Mn2Ir3Pt3B2 (P4mm)

Mn2Ir3Pt3B2 was built from Hf2Rh3Pt3B2 (P4mm; itself made from ScRh3B by substitution) by replacing Rh by Ir, then replacing Hf by Mn.

PBE: plane-wave DFT, gave the structure
MACE-MPA-0: machine-learned potential, relaxed for itself
r2SCAN: meta-GGA DFT, relaxed for itself

Computing times, on virtual CPUs of a shared Intel Xeon (Granite Rapids) server
Method | k-points | One run
PBE | 8×8×4 | 3.5 min on 2 CPUs
r2SCAN | 8×8×4 | 1.9 min on 4 CPUs
MACE-MPA-0 | n/a | under 1 s on 1 CPU
One run is the wall time to compute the 10-atom cell from scratch, at fixed geometry with those k-points, plus any analysis of its bands, orbitals and charges, which differs between methods.

A machine-learned potential finds that this structure, once disturbed, distorts and gains at least 44 meV per atom. The density of states is a broadened average over interpolated bands, and can be 20% or more from the value at the Fermi level itself. The formation energy's elemental references include antiferromagnetic fcc Mn. Bulk Mn2Ir3Pt3B2 was computed with parallel spins. At its relaxed geometry under PBE, the lower of two antiparallel starts ends within 15 meV per magnetic atom, so the true order is left open.

Formation energy (eV/atom): PBE gives −0.092, MACE-MPA-0 gives −0.104, r2SCAN gives −0.243
Spin moment per atom (μB): PBE gives 0.98, r2SCAN gives 1.02
Volume per atom (Å³): PBE gives 14.25, MACE-MPA-0 gives 14.02, r2SCAN gives 14.03
Bulk modulus (GPa): MACE-MPA-0 gives 220
Density of states at E_F (states/eV per atom): PBE gives 0.49, r2SCAN gives 0.38

It has no band gap in PBE, and the states at the Fermi level are mainly Ir d and Pt d.

At 0 K, MACE-MPA-0 finds no imaginary vibration in a supercell of 40 atoms.

Tetragonal, P4mm (No. 99), with a = 4.151 Å, c = 8.269 Å
B 1b (1/2, 1/2, 0.254), 1b (1/2, 1/2, 0.752)
Ir 1b (1/2, 1/2, 0.501), 2c (0, 1/2, 0.745)
Mn 1a (0, 0, 0.985), 1a (0, 0, 0.508)
Pt 1b (1/2, 1/2, 0.003), 2c (0, 1/2, 0.254)